Relaxed structures from a DFT study of S on O's site in NbO2 (I41/a)

They can include metastable forms and reference structures, such as a clean host or a free molecule. Learned potentials proposed many of the starting structures, and made any amorphous part.

A periodic cell (Nb32O63S), relaxed in r2SCAN:
96
Lattice="-6.8629 -6.8629 -2.9952 -6.8629 6.8629 -2.9952 0 0 -11.981" pbc="T T T"
O -12.01 0.094 -16.43
O -10.608 -1.925 -14.996
O -10.146 1.827 -14.959
O -7.051 1.766 -14.968
O -6.702 5.094 -14.893
Nb -8.695 -1.704 -14.812
O -5.097 -3.628 -13.684
Nb -8.605 1.898 -13.666
Nb -5.137 -1.701 -13.604
O -5.113 0.321 -13.632
Nb -5.128 4.924 -13.618
O -8.627 -0.135 -13.459
O -8.614 3.822 -13.456
O -8.454 -3.25 -13.424
S -12.01 0.218 -13.434
O -5.167 2.961 -13.383
Nb -5.324 -5.133 -12.226
Nb -8.452 -1.677 -12.151
Nb -1.83 -1.704 -12.159
O -7.232 -5.094 -11.967
O -3.792 -1.634 -11.957
O -6.456 -1.531 -11.956
Nb -5.342 1.354 -11.981
O -7.24 1.666 -11.986
O -3.258 1.652 -11.985
O -9.945 1.835 -12.004
O -6.488 4.972 -11.986
O -10.393 -1.824 -11.898
Nb -8.396 5.171 -11.828
Nb -11.86 1.86 -11.74
Nb -1.692 1.602 -10.662
O -5.163 2.882 -10.724
O -5.162 -3.719 -10.545
O -8.499 -3.04 -10.506
O -8.617 -0.32 -10.496
O -1.664 -0.331 -10.463
O -12.01 0.213 -10.5
O -8.644 3.63 -10.536
O -5.119 0.305 -10.383
Nb -8.58 -4.971 -10.309
Nb -5.135 -1.838 -10.298
Nb -8.639 1.607 -10.322
Nb -5.111 4.785 -10.278
O -7.032 -4.995 -9.021
O -10.636 -1.73 -9.004
O -6.682 -1.63 -9.02
O -3.594 -1.647 -9.01
O -7.044 1.766 -9.036
O -3.089 1.785 -9.027
Nb -5.005 1.957 -8.952
O -10.138 1.711 -8.897
O -6.735 4.98 -8.931
Nb -8.718 -1.712 -8.829
Nb -8.577 1.894 -7.653
Nb -5.144 5.01 -7.678
Nb -5.133 -1.565 -7.642
O -1.646 -0.129 -7.553
O -8.573 -0.156 -7.479
O -12.019 0.27 -7.54
O -5.133 0.409 -7.497
O -8.637 3.808 -7.457
O -8.522 -3.233 -7.407
O -5.209 -3.51 -7.264
Nb -12.021 -1.656 -7.307
O -5.156 3.04 -7.292
Nb -8.425 -1.669 -6.153
Nb -1.828 -1.674 -6.164
Nb -5.309 -5.162 -6.113
O -10.457 -1.751 -5.954
O -9.947 1.663 -6.044
O -7.244 1.695 -6.004
O -3.261 1.724 -6.001
O -6.509 5.157 -6.032
O -7.234 -5.179 -5.948
O -6.492 -1.58 -5.932
O -3.778 -1.629 -5.949
Nb -11.873 1.586 -5.879
Nb -5.318 1.641 -5.786
Nb -8.435 5.177 -5.834
Nb -1.699 1.611 -4.665
O -5.185 3.24 -4.624
O -8.625 3.615 -4.575
O -5.145 -3.816 -4.461
O -8.539 -3.053 -4.537
O -8.651 -0.332 -4.486
O -1.668 -0.314 -4.483
O -5.141 0.2 -4.389
Nb -8.597 -4.969 -4.336
Nb -5.13 -1.879 -4.348
Nb -8.608 1.599 -4.339
O -7.035 -5.192 -3.099
O -6.675 -1.701 -3.057
O -3.613 -1.664 -3.054
Nb -4.991 1.798 -3.136
O -3.072 1.766 -3.003
O -1.743 -0.157 -1.535

A periodic cell (Nb32O63S, charge +2), relaxed in r2SCAN:
96
Lattice="-6.8629 -6.8629 -2.9952 -6.8629 6.8629 -2.9952 0 0 -11.981" pbc="T T T"
O -12.016 0.105 -16.466
O -10.568 -1.916 -14.974
O -7.061 1.839 -15.04
Nb -8.676 -1.719 -14.875
O -10.149 1.804 -14.933
O -5.115 -3.607 -13.675
Nb -8.601 1.898 -13.662
O -5.117 0.347 -13.631
Nb -5.119 4.943 -13.631
Nb -5.139 -1.686 -13.452
O -8.57 -0.15 -13.514
O -8.625 3.834 -13.467
O -8.401 -3.234 -13.437
S -12.019 0.207 -13.431
O -5.159 2.967 -13.253
Nb -5.319 -5.133 -12.226
Nb -8.517 -1.67 -12.168
Nb -1.768 -1.687 -12.15
O -7.23 -5.11 -11.971
O -3.794 -1.638 -11.995
O -6.478 -1.543 -11.981
Nb -5.348 1.344 -11.955
O -3.257 1.646 -11.98
O -7.248 1.664 -11.987
O -9.956 1.812 -12.024
O -6.485 4.97 -11.983
O -10.412 -1.833 -11.885
Nb -8.38 5.175 -11.845
Nb -1.684 1.618 -10.669
O -5.155 2.867 -10.687
O -5.156 -3.718 -10.562
O -8.689 3.636 -10.558
O -8.483 -3.029 -10.522
O -8.617 -0.318 -10.51
O -1.663 -0.332 -10.473
O -12.029 0.186 -10.503
O -5.12 0.286 -10.363
Nb -8.576 -4.963 -10.322
Nb -5.128 -1.845 -10.273
Nb -8.642 1.618 -10.328
Nb -5.117 4.784 -10.273
O -7.023 -5 -9.05
O -10.626 -1.761 -9.023
O -6.655 -1.637 -9.001
O -3.611 -1.645 -8.988
O -7.046 1.786 -9.042
O -3.083 1.797 -9.036
Nb -8.718 -1.704 -8.855
O -10.143 1.71 -8.887
Nb -5.001 1.95 -8.938
O -6.74 4.955 -8.913
Nb -5.008 -5.008 -8.745
Nb -8.581 1.898 -7.659
Nb -5.151 4.986 -7.658
Nb -5.136 -1.665 -7.622
O -1.665 -0.134 -7.557
O -8.512 -0.145 -7.509
O -11.986 0.2 -7.5
O -5.132 0.378 -7.506
O -8.701 3.826 -7.458
O -8.443 -3.221 -7.423
O -5.166 3.021 -7.268
O -5.214 -3.554 -7.187
Nb -8.488 -1.654 -6.179
Nb -1.778 -1.676 -6.183
Nb -5.308 -5.241 -6.079
O -9.953 1.651 -6.072
O -7.245 1.737 -5.984
O -3.243 1.709 -5.99
O -6.545 5.121 -5.962
O -7.232 -5.228 -5.93
O -10.407 -1.74 -5.901
O -3.774 -1.589 -5.915
O -6.492 -1.508 -5.905
Nb -5.326 1.508 -5.872
Nb -11.881 1.606 -5.88
Nb -8.446 5.18 -5.884
Nb -1.683 1.627 -4.672
O -5.141 3.102 -4.679
O -8.457 -3.053 -4.553
O -8.755 3.657 -4.598
O -5.168 -3.763 -4.462
Nb -5.137 -1.862 -4.499
O -8.591 -0.316 -4.479
O -1.693 -0.318 -4.488
O -5.14 0.339 -4.363
Nb -8.642 1.63 -4.351
Nb -8.606 -4.985 -4.346
Nb -5.108 5.098 -4.31
O -7.042 -5.223 -3.131
O -3.088 1.835 -3.055
O -6.506 -1.669 -2.988
O -3.81 -1.651 -3.014
Nb -5.005 1.975 -2.988
O -6.7 5.07 -2.971
O -1.85 -0.175 -1.577

A periodic cell (Nb32O63S, charge +4), relaxed in r2SCAN:
96
Lattice="-6.8629 -6.8629 -2.9952 -6.8629 6.8629 -2.9952 0 0 -11.981" pbc="T T T"
O -11.985 0.098 -16.45
O -10.546 -1.951 -15.014
O -10.11 1.933 -14.96
Nb -8.657 -1.756 -14.859
O -5.111 -3.622 -13.673
Nb -8.584 1.836 -13.685
O -5.138 0.334 -13.645
Nb -5.144 4.939 -13.62
Nb -5.122 -1.709 -13.469
O -8.574 -0.154 -13.539
S -11.798 0.217 -13.456
O -8.586 3.874 -13.463
O -8.401 -3.26 -13.376
O -5.169 2.961 -13.297
Nb -5.297 -5.136 -12.227
Nb -8.509 -1.669 -12.141
O -7.217 -5.201 -11.971
Nb -1.776 -1.686 -11.996
O -3.81 -1.615 -11.98
O -6.477 -1.532 -11.997
Nb -5.32 1.34 -11.97
O -3.229 1.578 -12.01
O -7.235 1.696 -12.014
O -9.929 1.922 -12.043
O -6.509 4.99 -11.97
O -10.402 -1.833 -11.848
Nb -8.407 5.18 -11.775
Nb -1.668 1.661 -10.681
O -5.074 2.858 -10.708
O -5.19 -3.713 -10.567
O -8.486 -3.05 -10.508
O -8.616 -0.293 -10.486
O -12.046 0.208 -10.52
O -8.672 3.751 -10.471
Nb -8.568 -4.973 -10.376
O -1.668 -0.359 -10.436
O -5.145 0.294 -10.365
Nb -8.63 1.64 -10.41
Nb -5.143 -1.846 -10.28
Nb -5.074 4.785 -10.297
O -7.013 -5.058 -9.091
O -10.622 -1.753 -9.072
O -7.039 1.824 -9.102
O -6.716 4.977 -9.094
O -3.619 -1.66 -8.988
O -6.681 -1.636 -9.024
O -3.073 1.74 -9.044
O -10.129 1.749 -8.945
Nb -4.996 1.949 -8.943
Nb -5.015 -4.988 -8.758
Nb -8.719 -1.699 -8.848
Nb -8.543 -5.124 -7.71
Nb -8.56 1.789 -7.735
Nb -5.164 5.016 -7.672
Nb -5.16 -1.625 -7.629
O -8.524 -0.157 -7.462
O -1.672 -0.242 -7.475
O -11.921 0.228 -7.53
O -5.152 0.396 -7.498
O -8.444 -3.199 -7.386
O -8.675 3.728 -7.363
Nb -11.941 -1.722 -7.317
O -5.204 3.046 -7.298
O -5.238 -3.53 -7.208
Nb -5.302 -5.214 -6.096
Nb -8.509 -1.657 -6.133
O -9.931 1.688 -6.084
O -3.238 1.701 -6.036
O -7.25 1.758 -5.999
Nb -8.44 5.184 -6.027
O -7.229 -5.239 -5.949
O -10.419 -1.745 -5.853
Nb -1.753 -1.665 -5.86
O -3.762 -1.614 -5.944
O -6.521 -1.513 -5.897
Nb -11.876 1.603 -5.881
O -6.548 5.141 -5.946
Nb -5.321 1.575 -5.849
O -5.094 3.153 -4.682
O -5.169 -3.768 -4.454
O -8.447 -3.092 -4.535
Nb -5.149 -1.864 -4.528
Nb -8.59 -5.015 -4.387
O -8.584 -0.292 -4.396
O -1.72 -0.208 -4.378
O -5.166 0.303 -4.369
Nb -8.647 1.637 -4.414
O -8.692 3.816 -4.448
O -7.041 -5.292 -3.148
O -7.085 1.938 -3.094
O -6.51 -1.705 -2.983
O -3.8 -1.659 -3.023
O -3.083 1.818 -3.043
Nb -5.005 1.907 -3.027
O -6.67 5.118 -3.029
O -1.788 -0.319 -1.458

A periodic cell (Nb32O63S, charge +1, atomic moments summing to 0.9 μB), relaxed in r2SCAN:
96
Lattice="-6.8629 -6.8629 -2.9952 -6.8629 6.8629 -2.9952 0 0 -11.981" pbc="T T T"
O -12.02 0.098 -16.485
O -10.604 -1.927 -15.021
O -7.064 1.816 -15.024
O -10.152 1.83 -14.933
Nb -8.684 -1.692 -14.816
O -5.15 -3.597 -13.675
O -5.151 0.384 -13.672
Nb -8.599 1.909 -13.657
Nb -5.157 -1.665 -13.64
Nb -5.122 4.934 -13.62
O -8.632 -0.121 -13.469
O -8.611 3.841 -13.463
O -8.453 -3.239 -13.424
S -12.023 0.199 -13.442
O -5.181 2.947 -13.264
Nb -5.312 -5.139 -12.245
Nb -8.449 -1.659 -12.156
Nb -1.828 -1.681 -12.147
O -7.223 -5.094 -11.978
O -3.807 -1.6 -11.999
O -6.449 -1.471 -11.952
O -3.271 1.635 -11.984
O -7.242 1.654 -11.981
O -9.954 1.838 -12.003
O -6.487 4.973 -12.008
O -10.397 -1.826 -11.905
Nb -5.35 1.277 -11.948
Nb -8.394 5.184 -11.826
Nb -11.867 1.82 -11.725
Nb -1.694 1.618 -10.667
O -5.176 2.853 -10.722
O -5.153 -3.744 -10.544
O -8.482 -3.025 -10.516
O -8.63 -0.315 -10.485
O -1.664 -0.323 -10.46
O -12.007 0.162 -10.487
O -8.653 3.638 -10.54
Nb -8.569 -4.954 -10.317
Nb -5.123 -1.874 -10.321
O -5.103 0.297 -10.33
Nb -8.634 1.619 -10.321
Nb -5.106 4.765 -10.297
O -7.02 -4.987 -9.035
O -10.617 -1.791 -8.996
O -3.592 -1.651 -9.02
O -6.658 -1.643 -9.03
O -7.042 1.768 -9.023
O -3.08 1.788 -9.013
Nb -4.994 1.962 -8.965
O -10.137 1.7 -8.883
O -6.719 4.961 -8.928
Nb -8.693 -1.705 -8.831
Nb -5.12 -1.691 -7.655
Nb -8.576 1.909 -7.653
Nb -5.134 4.966 -7.671
O -5.129 0.371 -7.559
O -8.543 -0.146 -7.491
O -1.632 -0.122 -7.544
O -12.011 0.188 -7.49
O -8.655 3.826 -7.456
O -8.458 -3.217 -7.39
O -5.154 3.002 -7.268
O -5.209 -3.564 -7.209
Nb -1.813 -1.664 -6.165
Nb -5.306 -5.239 -6.073
Nb -8.43 -1.645 -6.142
O -9.954 1.685 -6.065
O -10.441 -1.698 -5.972
O -3.777 -1.565 -5.96
O -6.467 -1.478 -5.951
O -7.236 1.713 -5.979
O -3.242 1.704 -5.985
O -6.506 5.104 -6.001
O -7.227 -5.202 -5.923
Nb -5.321 1.433 -5.93
Nb -11.877 1.605 -5.893
Nb -8.438 5.193 -5.85
Nb -1.683 1.633 -4.667
O -5.165 3.06 -4.693
O -8.689 3.649 -4.583
O -5.151 -3.772 -4.468
O -8.536 -3.043 -4.548
O -8.662 -0.303 -4.484
O -1.636 -0.301 -4.488
Nb -5.134 -1.861 -4.374
O -5.128 0.382 -4.356
Nb -5.136 5.077 -4.35
Nb -8.611 -4.965 -4.337
Nb -8.638 1.626 -4.342
O -7.046 -5.182 -3.109
O -6.681 -1.643 -3.114
O -3.634 -1.609 -3.057
O -3.096 1.815 -3.044
Nb -5.004 2.035 -3.002
O -6.696 5.119 -2.974
O -1.773 -0.151 -1.555

A periodic cell (Nb32O63S, charge +3, atomic moments summing to 0.9 μB), relaxed in r2SCAN:
96
Lattice="-6.8629 -6.8629 -2.9952 -6.8629 6.8629 -2.9952 0 0 -11.981" pbc="T T T"
O -12.008 0.102 -16.454
O -10.567 -1.919 -14.969
O -7.065 1.834 -15.041
Nb -8.669 -1.719 -14.875
O -10.143 1.804 -14.929
O -5.113 -3.605 -13.678
Nb -8.596 1.901 -13.659
O -5.129 0.357 -13.625
Nb -5.117 4.956 -13.601
Nb -5.133 -1.691 -13.456
O -8.58 -0.155 -13.511
O -8.621 3.837 -13.474
O -8.402 -3.228 -13.43
S -12.015 0.204 -13.441
O -5.157 2.966 -13.272
Nb -5.314 -5.129 -12.228
Nb -8.516 -1.667 -12.162
Nb -1.764 -1.68 -12.147
O -7.227 -5.107 -11.969
O -3.79 -1.625 -11.998
O -6.477 -1.539 -11.988
O -3.256 1.647 -11.979
O -7.241 1.66 -11.989
O -9.955 1.816 -12.022
O -6.487 4.97 -11.994
O -10.431 -1.823 -11.905
Nb -5.341 1.338 -11.935
Nb -8.392 5.179 -11.843
Nb -11.872 1.845 -11.741
Nb -1.678 1.623 -10.668
O -5.155 2.872 -10.689
O -5.15 -3.726 -10.565
O -8.679 3.639 -10.551
O -8.497 -3.024 -10.527
O -8.62 -0.321 -10.507
O -1.657 -0.326 -10.471
O -12.022 0.177 -10.496
Nb -8.575 -4.961 -10.323
Nb -5.128 -1.858 -10.28
O -5.122 0.278 -10.35
Nb -8.644 1.62 -10.33
Nb -5.132 4.781 -10.284
O -7.021 -4.996 -9.056
O -10.629 -1.779 -9.005
O -3.611 -1.651 -8.996
O -6.653 -1.649 -9.003
O -7.047 1.785 -9.044
O -3.086 1.799 -9.041
Nb -8.711 -1.702 -8.856
O -10.14 1.701 -8.882
Nb -5 1.933 -8.939
O -6.73 4.975 -8.898
Nb -8.578 1.902 -7.658
Nb -5.133 -1.688 -7.626
O -1.675 -0.13 -7.56
Nb -5.15 4.986 -7.644
O -8.516 -0.148 -7.503
O -11.992 0.189 -7.5
O -5.136 0.366 -7.518
O -8.705 3.829 -7.458
O -8.444 -3.216 -7.42
O -5.159 3.02 -7.265
O -5.211 -3.564 -7.185
Nb -8.49 -1.653 -6.176
Nb -1.776 -1.67 -6.18
Nb -5.305 -5.247 -6.079
O -9.951 1.652 -6.073
O -7.241 1.74 -5.983
O -3.241 1.711 -5.986
O -6.543 5.109 -5.964
O -7.229 -5.226 -5.926
O -10.435 -1.72 -5.923
O -3.773 -1.584 -5.917
O -6.493 -1.507 -5.908
Nb -5.323 1.49 -5.902
Nb -11.88 1.603 -5.881
Nb -8.454 5.181 -5.883
Nb -1.678 1.63 -4.672
O -8.477 -3.048 -4.559
O -5.148 3.077 -4.648
O -8.753 3.662 -4.588
O -5.16 -3.763 -4.463
Nb -5.139 -1.868 -4.506
O -8.597 -0.319 -4.479
O -1.689 -0.314 -4.485
O -5.141 0.359 -4.367
Nb -8.643 1.629 -4.351
Nb -8.604 -4.985 -4.345
Nb -5.122 5.098 -4.335
O -7.038 -5.217 -3.136
O -3.089 1.834 -3.059
O -6.502 -1.668 -2.993
O -3.813 -1.635 -3.014
Nb -5.001 1.961 -2.98
O -6.68 5.105 -2.959
O -1.853 -0.173 -1.58

A periodic cell (Nb32O63S, charge +6), relaxed in r2SCAN:
96
Lattice="-6.8629 -6.8629 -2.9952 -6.8629 6.8629 -2.9952 0 0 -11.981" pbc="T T T"
O -11.962 0.113 -16.45
O -9.97 1.863 -15.082
O -10.559 -1.964 -14.992
O -7.18 1.88 -15.029
Nb -8.672 -1.793 -14.918
Nb -8.477 -5.091 -13.661
O -8.586 -0.193 -13.687
O -5.169 0.342 -13.67
O -5.049 -3.625 -13.629
Nb -5.132 4.936 -13.623
O -8.592 3.77 -13.547
Nb -5.111 -1.699 -13.438
S -11.712 0.223 -13.434
Nb -8.587 1.764 -13.354
O -8.399 -3.154 -13.331
O -5.143 2.945 -13.275
Nb -5.304 -5.146 -12.178
Nb -8.538 -1.574 -12.083
O -7.204 -5.136 -11.96
O -3.789 -1.574 -11.975
O -6.493 -1.517 -12.001
Nb -5.127 1.296 -11.968
O -3.171 1.614 -11.986
O -7.092 1.655 -12.008
O -10.068 1.968 -12.024
O -6.519 4.987 -12.001
O -10.427 -1.83 -11.91
Nb -1.745 -1.636 -11.859
Nb -8.426 5.171 -11.861
O -5.149 2.864 -10.705
O -5.168 -3.74 -10.58
Nb -8.597 1.657 -10.621
O -8.491 -3.019 -10.548
O -11.98 0.22 -10.489
Nb -8.627 -4.944 -10.364
O -8.624 -0.285 -10.403
O -1.662 -0.24 -10.428
O -8.669 3.686 -10.392
Nb -5.158 -1.863 -10.276
O -5.159 0.286 -10.327
Nb -5.183 4.791 -10.297
O -7.08 -5.096 -9.111
O -10.633 -1.812 -9.061
O -3.1 1.828 -9.065
O -6.684 -1.692 -8.992
O -3.608 -1.702 -9.02
O -10.011 1.741 -8.96
O -7.157 1.841 -9.005
Nb -5.011 1.942 -8.967
O -6.747 5.084 -8.917
Nb -8.727 -1.724 -8.845
Nb -5.171 -4.981 -8.74
Nb -8.587 1.857 -7.669
Nb -5.164 4.992 -7.671
Nb -5.139 -1.712 -7.626
O -1.722 -0.141 -7.561
O -5.165 0.361 -7.555
O -8.557 -0.14 -7.515
O -11.84 0.214 -7.489
O -8.454 -3.239 -7.371
O -8.69 3.859 -7.45
Nb -11.924 -1.783 -7.32
O -5.237 3.019 -7.302
O -5.148 -3.591 -7.131
Nb -8.489 -1.652 -6.167
Nb -1.816 -1.613 -6.166
O -7.198 -5.272 -5.964
Nb -5.27 -5.267 -6.025
O -9.879 1.74 -5.996
O -3.281 1.691 -6.009
O -7.286 1.767 -6.013
Nb -8.426 5.17 -5.956
O -6.532 5.163 -5.952
O -6.493 -1.529 -5.925
O -3.798 -1.533 -5.904
Nb -5.3 1.477 -5.932
Nb -11.889 1.607 -5.857
O -10.401 -1.742 -5.843
Nb -1.729 1.677 -4.672
O -5.172 3.074 -4.697
O -8.435 -3.102 -4.577
O -5.121 -3.795 -4.454
Nb -5.156 -1.881 -4.482
O -1.723 -0.307 -4.457
O -8.649 3.872 -4.499
Nb -8.556 -5.032 -4.404
O -8.545 -0.309 -4.43
O -5.24 0.361 -4.384
Nb -8.589 1.63 -4.395
O -6.999 -5.272 -3.162
O -6.672 5.163 -3.076
O -6.506 -1.748 -2.986
O -3.827 -1.632 -3.029
O -3.125 1.779 -3.027
Nb -5.057 1.982 -3.012
O -1.794 -0.33 -1.513

A periodic cell (Nb32O63S), relaxed in r2SCAN:
96
Lattice="-6.8629 -6.8629 -2.9952 -6.8629 6.8629 -2.9952 0 0 -11.981" pbc="T T T"
Nb -11.809 -1.896 -16.541
O -12.025 0.183 -16.492
Nb -8.508 5.162 -15.17
O -10.631 -1.7 -14.959
O -7.05 1.604 -14.919
O -10.123 1.662 -14.926
Nb -8.643 -1.7 -14.775
O -6.563 5.105 -14.706
Nb -5.129 -1.594 -13.68
Nb -8.591 1.875 -13.637
O -12.033 0.347 -13.505
O -5.154 3.04 -13.495
O -8.537 3.781 -13.457
O -5.142 -3.59 -13.383
O -8.546 -3.227 -13.386
O -8.578 -0.18 -13.406
O -5.116 0.332 -13.436
Nb -12.024 -1.582 -13.341
Nb -5.296 -5.166 -12.149
Nb -8.404 -1.695 -12.091
O -3.659 -1.682 -12.117
O -10.454 -1.69 -12.026
O -6.449 -1.673 -11.994
O -9.93 1.681 -11.991
O -7.239 1.665 -11.976
O -3.254 1.783 -11.982
O -6.446 5.154 -12.023
O -7.222 -5.086 -11.929
Nb -11.862 1.667 -11.806
Nb -5.308 1.683 -11.827
Nb -8.389 5.167 -11.797
Nb -1.695 1.599 -10.652
O -5.16 3.259 -10.584
O -5.011 -3.827 -10.488
O -8.723 -3.01 -10.466
Nb -4.962 -1.9 -10.522
O -1.617 -0.301 -10.476
O -5.059 0.196 -10.472
O -8.546 3.579 -10.522
O -8.677 -0.385 -10.419
O -11.998 0.134 -10.43
Nb -8.586 -4.965 -10.32
Nb -8.595 1.579 -10.306
O -3.481 -1.674 -9.206
Nb -5 1.749 -9.15
O -7.018 -5.02 -9.032
S -6.652 -1.821 -8.961
O -3.071 1.736 -8.986
O -6.689 5.13 -8.967
O -10.918 -1.793 -8.913
O -7.032 1.62 -8.928
O -10.124 1.653 -8.907
Nb -9.041 -1.694 -8.752
Nb -5.141 4.974 -7.74
Nb -4.826 -1.566 -7.623
Nb -8.578 1.88 -7.632
O -1.671 -0.119 -7.516
O -5.023 0.342 -7.468
O -5.171 3.05 -7.458
O -8.568 3.79 -7.47
O -4.972 -3.633 -7.446
O -8.767 -3.244 -7.382
O -8.757 -0.181 -7.414
O -12.127 0.325 -7.435
Nb -5.289 -5.164 -6.162
Nb -1.815 -1.697 -6.168
O -6.536 5.151 -6.203
O -10.707 -1.705 -6.099
Nb -8.371 -1.704 -6.125
O -7.229 -5.066 -5.985
O -6.469 -1.724 -6.039
O -7.228 1.625 -6.027
O -9.968 1.763 -6.01
O -3.264 1.753 -6.017
O -3.728 -1.748 -5.87
Nb -11.889 1.746 -5.831
Nb -5.295 1.708 -5.822
Nb -8.458 5.172 -5.793
Nb -1.709 1.61 -4.655
O -5.125 -3.797 -4.556
O -5.152 0.141 -4.584
O -8.546 3.554 -4.551
O -8.727 -3.009 -4.536
O -8.678 -0.378 -4.526
O -1.709 -0.31 -4.48
Nb -5.557 5.286 -4.476
O -5.28 3.238 -4.438
Nb -8.607 -4.982 -4.337
Nb -5.135 -1.882 -4.335
Nb -8.595 1.584 -4.326
Nb -5.02 1.648 -3.16
O -7.041 -4.985 -3.073
O -6.713 -1.733 -3.081
O -3.596 -1.728 -3.033
O -3.109 1.683 -2.985
O -1.708 -0.09 -1.544

A periodic cell (Nb32O63S, charge +2), relaxed in r2SCAN:
96
Lattice="-6.8629 -6.8629 -2.9952 -6.8629 6.8629 -2.9952 0 0 -11.981" pbc="T T T"
O -12.024 0.343 -16.5
Nb -8.525 5.194 -15.164
O -10.649 -1.643 -14.981
O -10.093 1.637 -14.968
O -7.033 -4.995 -14.937
Nb -12.182 1.426 -14.931
O -7.036 1.661 -14.89
Nb -8.657 -1.671 -14.786
O -6.583 5.198 -14.702
Nb -5.127 -1.896 -13.664
O -5.136 0.218 -13.576
Nb -8.583 1.898 -13.639
O -5.159 3.054 -13.463
O -8.549 3.807 -13.47
Nb -5.023 4.97 -13.52
O -8.57 -3.199 -13.417
O -8.542 -0.159 -13.423
O -12.03 0.246 -13.398
O -5.085 -3.838 -13.218
Nb -8.44 -1.675 -12.132
O -3.67 -1.643 -12.116
Nb -5.289 1.419 -12.061
O -10.413 -1.704 -11.982
O -6.455 -1.65 -11.989
O -9.914 1.71 -12.008
O -3.26 1.78 -11.978
O -6.485 5.194 -11.977
O -7.211 -5.055 -11.949
O -7.229 1.68 -11.942
Nb -11.858 1.712 -11.818
Nb -8.452 5.18 -11.815
O -5.202 3.032 -10.754
O -12.007 0.141 -10.553
Nb -1.733 1.613 -10.629
O -5.025 -3.825 -10.543
Nb -4.999 -1.912 -10.55
O -1.663 -0.292 -10.467
O -5.054 0.356 -10.508
O -8.67 -3.015 -10.433
O -8.691 -0.362 -10.401
O -8.595 3.62 -10.44
Nb -8.595 -5.029 -10.28
Nb -8.595 1.669 -10.342
Nb -5.14 4.972 -10.332
O -3.546 -1.641 -9.239
O -7.028 -4.958 -9.007
Nb -9.053 -1.689 -8.986
S -6.602 -1.665 -8.951
O -7.044 1.588 -8.963
O -3.12 1.824 -8.979
Nb -5.035 2.02 -9.022
O -6.723 5.149 -9.029
O -10.915 -1.728 -8.934
O -10.1 1.573 -8.895
Nb -5.178 4.969 -7.778
Nb -4.738 -1.522 -7.552
O -1.661 -0.077 -7.602
Nb -8.574 1.879 -7.611
O -4.952 -3.6 -7.454
O -8.716 -3.025 -7.475
O -8.75 -0.393 -7.478
O -4.944 0.39 -7.469
O -8.554 3.758 -7.536
O -12.154 0.384 -7.422
O -5.228 3.035 -7.327
Nb -5.26 -5.183 -6.229
Nb -1.827 -1.617 -6.167
O -6.534 5.193 -6.209
O -7.24 1.549 -6.05
O -7.206 -5.006 -5.986
O -10.732 -1.684 -6.033
Nb -8.367 -1.685 -5.981
O -6.491 -1.7 -5.997
O -9.958 1.714 -5.995
O -3.262 1.843 -5.962
O -3.748 -1.694 -5.793
Nb -5.3 1.678 -5.763
Nb -8.455 5.191 -5.806
O -5.096 -3.833 -4.674
O -8.702 -3.013 -4.558
O -8.649 -0.351 -4.55
Nb -1.699 1.654 -4.599
O -8.519 3.582 -4.56
O -1.705 -0.24 -4.471
O -5.151 0.135 -4.455
O -5.324 3.272 -4.456
Nb -5.547 5.339 -4.473
Nb -8.576 -5.019 -4.313
Nb -5.137 -1.898 -4.257
Nb -8.553 1.656 -4.319
Nb -5.001 1.704 -3.17
O -6.745 -1.762 -3.054
Nb -5.013 -4.858 -2.976
O -3.561 -1.743 -3.007
O -3.072 1.799 -2.97
O -1.702 -0.075 -1.574

A periodic cell (Nb32O63S, charge -2), relaxed in r2SCAN:
96
Lattice="-6.8629 -6.8629 -2.9952 -6.8629 6.8629 -2.9952 0 0 -11.981" pbc="T T T"
Nb -11.796 -1.875 -16.543
O -12.035 0.181 -16.473
Nb -8.491 5.159 -15.177
O -7.043 -4.968 -15.04
O -10.622 -1.681 -14.954
O -7.05 1.621 -14.916
O -10.127 1.678 -14.946
Nb -8.634 -1.669 -14.774
O -6.546 5.096 -14.716
Nb -5.11 -1.58 -13.679
Nb -8.603 1.889 -13.647
O -12.01 0.367 -13.496
O -5.139 3.048 -13.469
O -8.52 3.794 -13.45
O -5.145 -3.59 -13.402
O -8.547 -3.2 -13.39
O -8.58 -0.15 -13.394
O -5.119 0.344 -13.437
Nb -12.035 -1.569 -13.345
Nb -5.312 -5.151 -12.14
O -10.46 -1.704 -12.064
Nb -8.388 -1.667 -12.085
O -3.641 -1.703 -12.123
O -6.436 -1.68 -12.002
O -9.942 1.725 -12.004
O -7.25 1.673 -11.964
O -3.252 1.77 -11.972
O -6.439 5.142 -12.027
O -7.235 -5.081 -11.924
Nb -11.88 1.699 -11.806
Nb -5.325 1.711 -11.827
Nb -8.38 5.177 -11.785
Nb -1.701 1.609 -10.641
O -5.092 3.265 -10.561
O -5.014 -3.82 -10.51
O -8.727 -2.99 -10.492
Nb -4.941 -1.884 -10.504
O -1.614 -0.299 -10.479
O -11.984 0.15 -10.46
O -5.021 0.198 -10.495
O -8.598 3.599 -10.501
O -8.794 -0.36 -10.447
Nb -8.608 -4.948 -10.31
Nb -8.623 1.579 -10.311
O -3.466 -1.682 -9.181
Nb -5.015 1.731 -9.168
O -7.017 -5.022 -9.051
S -6.666 -1.783 -8.987
O -7.048 1.653 -8.953
O -3.07 1.772 -8.991
O -10.912 -1.779 -8.923
O -10.141 1.683 -8.897
O -6.678 5.142 -8.937
Nb -8.99 -1.747 -8.758
Nb -5.112 4.966 -7.737
Nb -4.84 -1.573 -7.627
Nb -8.586 1.872 -7.631
O -8.741 -0.201 -7.466
O -1.687 -0.104 -7.51
O -5.029 0.356 -7.485
O -5.175 3.037 -7.474
O -8.569 3.789 -7.472
O -4.992 -3.62 -7.421
O -12.138 0.339 -7.427
O -8.847 -3.259 -7.293
Nb -5.296 -5.17 -6.159
Nb -1.795 -1.673 -6.158
O -6.521 5.168 -6.221
O -10.697 -1.69 -6.104
Nb -8.38 -1.701 -6.12
O -7.234 -5.05 -5.973
O -6.47 -1.714 -6.039
O -7.238 1.599 -6.038
O -9.972 1.739 -6.015
O -3.28 1.757 -6.002
O -3.715 -1.701 -5.871
Nb -11.892 1.737 -5.815
Nb -5.3 1.7 -5.824
Nb -8.443 5.19 -5.803
Nb -1.705 1.649 -4.655
O -5.176 0.152 -4.552
O -8.552 3.56 -4.583
O -5.126 -3.796 -4.541
O -8.706 -3.002 -4.516
O -8.69 -0.361 -4.538
O -1.718 -0.287 -4.475
Nb -5.542 5.282 -4.498
O -5.299 3.242 -4.442
Nb -8.609 -4.977 -4.326
Nb -5.122 -1.882 -4.338
Nb -8.588 1.606 -4.323
Nb -5.017 1.674 -3.163
O -6.701 -1.719 -3.078
O -3.584 -1.728 -3.03
O -3.115 1.662 -2.962
O -1.688 -0.086 -1.531
